Relaxed structures: C4F6

Hydrostatic pressure was applied to C4F6. The atoms and the lattice relaxed at each pressure.

C4F6 (R-3m), at 1.5 GPa, relaxed in LDA (CP2K):
{"group": "R-3m", "cell": {"a": 7.113, "c": 7.619}, "sites": [["C", "6c", 0, 0, 0.0786], ["C", "6c", 0, 0, 0.2677], ["F", "18h", 0.1017, 0.2035, 0.6683]]}

C4F6 (R-3m), at 3 GPa, relaxed in LDA (CP2K):
{"group": "R-3m", "cell": {"a": 6.981, "c": 7.548}, "sites": [["C", "6c", 0, 0, 0.0792], ["C", "6c", 0, 0, 0.2695], ["F", "18h", 0.1036, 0.2073, 0.666]]}

C4F6 (R-3m), at 6 GPa, relaxed in LDA (CP2K):
{"group": "R-3m", "cell": {"a": 6.807, "c": 7.43}, "sites": [["C", "6c", 0, 0, 0.0803], ["C", "6c", 0, 0, 0.2727], ["F", "18h", 0.1062, 0.2124, 0.6621]]}
